Mg5HgS3Te3 (P3m1)

Mg5HgS3Te3 was derived from Cd5HgS3Te3 (P3m1; itself made from CdTe by substitution) by replacing Cd by Mg.

r2SCAN: meta-GGA DFT (VASP), gave the structure
B3LYP: hybrid DFT (VASP), at the r2SCAN geometry
PBEsol: plane-wave DFT (Quantum ESPRESSO), relaxed for itself
PET-MAD-S 1.6: machine-learned potential, relaxed for itself

Computing times, on virtual CPUs of a shared server
Method | k-points | One run
r2SCAN (VASP) | 7×7×1 | not given
r2SCAN (GPAW) | 7×7×1 | 3.4 min on 8 CPUs
PBEsol (Quantum ESPRESSO) | 7×7×1 | not given
B3LYP (VASP) | 4×4×1 | not given
PET-MAD-S 1.6 | n/a | under 1 s on 1 CPU
One run is the wall time to compute the 12-atom cell from scratch, at fixed geometry with those k-points, plus any analysis of its bands, orbitals and charges, which differs between methods.

Spin-orbit coupling is left out of the properties listed below, though the crystal holds Hg and Te. The formation energy's elemental references include the S8 molecule.

The crystal is trigonal (P3m1). Its primitive cell in extended XYZ format, in Å:
12
Lattice="2.1594 -3.7402 0 -4.3188 0 0 0 0 -21.1126" pbc="T T T"
S 0 -2.493 -18.33
S 0 -2.493 -11.374
S 0 0 -8.013
Mg 0 -2.493 -20.765
Mg 0 0 -17.723
Mg 0 -2.493 -13.827
Mg 0 -2.493 -7.448
Mg 0 0 -3.552
Te 0 0 -14.927
Te 0 -2.493 -4.647
Te 0 0 -0.76
Hg 0 0 -10.589

Hg has 4 S at 2.58 to 2.61 Å.

Band gap (eV): r2SCAN gives 0.73, B3LYP gives 1.58, PBEsol gives 0.29
Formation energy (eV/atom): r2SCAN gives −1.057, PBEsol gives −0.866, PET-MAD-S 1.6 gives −1.085
Volume per atom (Å³): r2SCAN gives 28.42, PBEsol gives 28.05, PET-MAD-S 1.6 gives 28.44
Bulk modulus (GPa): PET-MAD-S 1.6 gives 44
Harmonic-mean electron mass (m_e): r2SCAN gives 0.227
Harmonic-mean hole mass (m_e): r2SCAN gives 0.55

In r2SCAN the gap is direct; the valence edge is mainly Te p; the conduction edge is mainly Hg s and S s.

At 0 K, PET-MAD-S 1.6 finds no imaginary vibration in a supercell of 48 atoms.